Ge2BiInTe5 (Cm)

Ge2BiInTe5 was modelled from Ge2BiSbTe5 (Cm; itself made from Ge2Sb2Te5 by substitution) by replacing Sb by In.

r2SCAN: meta-GGA DFT (our DFT code), gave the structure
HSE06: hybrid DFT (our DFT code), relaxed for itself
PBEsol: plane-wave DFT (our DFT code), relaxed for itself

Computing times, on virtual CPUs of a shared AMD EPYC server
Method | k-points | One run
r2SCAN (our DFT code) | 5×5×4 | 2.4 min on 1 CPU
PBEsol (our DFT code) | 5×5×4 | 90 s on 1 CPU
rSCAN (GPAW) | 5×5×4 | not given
r2SCAN0 (our DFT code) | 3×3×2 | 1.7 min on 2 CPUs
HSE06 (our DFT code) | 3×3×2 | 1.9 min on 1 CPU
One run is the wall time to compute the 9-atom cell from scratch, at fixed geometry with those k-points, plus any analysis of its bands, orbitals and charges, which differs between methods. Semilocal runs correct the energies, forces and stresses of r2SCAN0 (our DFT code) and HSE06 (our DFT code) for a coarse k-mesh, and a single run's time leaves them out.

A machine-learned potential finds that this structure, once disturbed, distorts and gains at least 6 meV per atom. Spin-orbit coupling is left out of the properties listed below, though the crystal holds Bi and Te. The HSE06 k-mesh is coarse, which can put its gap about 0.05 eV off.

The crystal is monoclinic (Cm). Its primitive cell in fractional coordinates:
a, b, c = 7.595, 7.595, 10.082 Å; α, β, γ = 131.52°, 131.52°, 47.49°
Ge 0.4975 0.4975 0.0174
Ge 0.287 0.287 0.2032
In 0.1047 0.1047 0.4478
Te 0.3631 0.3631 0.5519
Te 0.2233 0.2233 0.8211
Te 0.012 0.012 0.9938
Te 0.8105 0.8105 0.1966
Te 0.5979 0.5979 0.3739
Bi 0.904 0.904 0.5944

Band gap (eV): r2SCAN gives 0.35, HSE06 gives 0.58, PBEsol gives 0.00
Formation energy (eV/atom): r2SCAN gives −0.140, HSE06 gives −0.145, PBEsol gives −0.114
Volume per atom (Å³): r2SCAN gives 32.85, HSE06 gives 32.56, PBEsol gives 30.06
Harmonic-mean electron mass (m_e): r2SCAN gives 0.199, HSE06 gives 0.193

In r2SCAN the valence edge is mainly Te p. r2SCAN0 typically makes a semiconductor's gap 0.7 eV too wide. The hybrid r2SCAN0 in our DFT code disagrees on the band gap, giving 1.32 eV. VdW-DF2 in the program VASP disagrees on the volume per atom, giving 38.11 Å³.

At 0 K, r2SCAN finds it unstable, with imaginary vibration at the zone centre (down to 64i cm⁻¹).